Monoclinic Y6CN2O3 from first principles

Y6CN2O3 was modelled from Y2NO (R-3m) by replacing 33.3% of the N by C in an ordered pattern.

The DFT code relaxed the cell in r2SCAN, with the DFT code's soft PAW datasets, plane waves to 500 eV, Gaussian smearing of 0.1 eV. A copy was also relaxed with PBEsol and the machine-learned potential SevenNet-0.

Computing times, on virtual CPUs of a shared AMD EPYC server
Method | k-points | One run
r2SCAN | 6×6×6 | 86 s on 1 CPU
PBEsol | 6×6×6 | 60 s on 1 CPU
r2SCAN (second run) | 6×6×6 | 46 s on 1 CPU
HSE06 | 6×6×6 | 94 s on 6 CPUs
SevenNet-0 | n/a | under 1 s on 1 CPU
One run is the wall time to compute the 12-atom cell from scratch, at fixed geometry with those k-points, plus any analysis of its bands, orbitals and charges, which differs between methods.

The formation energy's elemental references include diamond-cubic C. The density of states is a broadened average over interpolated bands, and can be 20% or more from the value at the Fermi level itself.

The crystal is monoclinic (C2/m). Its primitive cell in POSCAR format:
Y6CN2O3
1.0
-0.0002 -5.9819 -0.0002
-5.1802 2.9908 0.0004
1.7271 -0.9971 -5.6284
C N O Y
1 2 3 6
Direct
0 0.5 0.5
0.3334 0.1667 0.5
0.6666 0.8333 0.5
0 0 0
0.3321 0.666 0
0.6679 0.334 0
0 0.7531 0.2579
0.3337 0.4195 0.2586
0.6663 0.0858 0.2586
0.3337 0.9142 0.7414
0.6663 0.5805 0.7414
0 0.2469 0.7421

Formation energy (eV/atom): r2SCAN gives −2.436, PBEsol gives −2.305, SevenNet-0 gives −2.180
Volume per atom (Å³): r2SCAN gives 14.53, PBEsol gives 14.18, SevenNet-0 gives 14.76
Bulk modulus (GPa): PBEsol gives 159, SevenNet-0 gives 156
Density of states within 0.4 eV of E_F (states/eV per atom): r2SCAN gives 0.20, PBEsol gives 0.20
Shear modulus (GPa): PBEsol gives 111, SevenNet-0 gives 72

It has no band gap in r2SCAN, and the states at the Fermi level are mainly Y d. It has none in HSE06 either.

At 0 K, r2SCAN finds no imaginary vibration at the zone centre. Its r2SCAN energy of mixing from Y2NO and Y2CO in the R-3m structure is −32 meV/atom.